Tetragonal TaCu2Al from first principles

This crystal was modelled from TiCu2Al (P4mm; itself made from TiCu by substitution) by replacing Ti by Ta.

We optimised the atoms and lattice with plane-wave PBE in our DFT code, keeping the symmetry. For comparison we relaxed it with the machine-learned potential PET-OMat-S, r2SCAN (our DFT code) and PBEsol (VASP).

Computing times, on virtual CPUs of a shared Intel Xeon (Granite Rapids) server
Method | k-points | One run
PBE (our DFT code) | 13×13×6 | 51 s on 1 CPU
PBEsol (VASP) | 13×13×6 | not given
r2SCAN (our DFT code) | 13×13×6 | 71 s on 1 CPU
PET-OMat-S | n/a | under 1 s on 1 CPU
One run is the wall time to compute the 4-atom cell from scratch, at fixed geometry with those k-points, plus any analysis of its bands, orbitals and charges, which differs between methods.

The density of states is a broadened average over interpolated bands, and can be 20% or more from the value at the Fermi level itself. The Fermi velocity is from interpolated bands, which at times puts it 10 to 20% too low.

The crystal is tetragonal (P4mm). Its primitive cell in POSCAR format:
TaCu2Al
1.0
2.8512 0 0
0 2.8512 0
0 0 7.0043
Al Ta Cu
1 1 2
Direct
0.5 0.5 0.6541
0 0 0.3663
0 0 0.8807
0.5 0.5 0.0989

At 0 K, PBE finds no imaginary vibration at the zone centre.

Property | PBE | PET-OMat-S | r2SCAN | PBEsol
Formation energy (eV/atom) | −0.127 | −0.127 | −0.146 | −0.127
Volume per atom (Å³) | 14.24 | 14.18 | 13.84 | 13.73
Bulk modulus (GPa) | 150 | 145 | n/a | n/a
Density of states at E_F (states/eV per atom) | 0.37 | n/a | 0.37 | 0.38
Shear modulus (GPa) | 65 | 56 | n/a | n/a
Debye temperature from elasticity (K) | 354 | 328 | n/a | n/a
Highest phonon at Γ (cm⁻¹) | 305 | 307 | 322 | 317
Mean Fermi velocity (10⁵ m/s) | 5.7 | n/a | 6.0 | 5.7

It has no band gap in PBE. The force field EAM has no result, as it relaxes the crystal to another structure.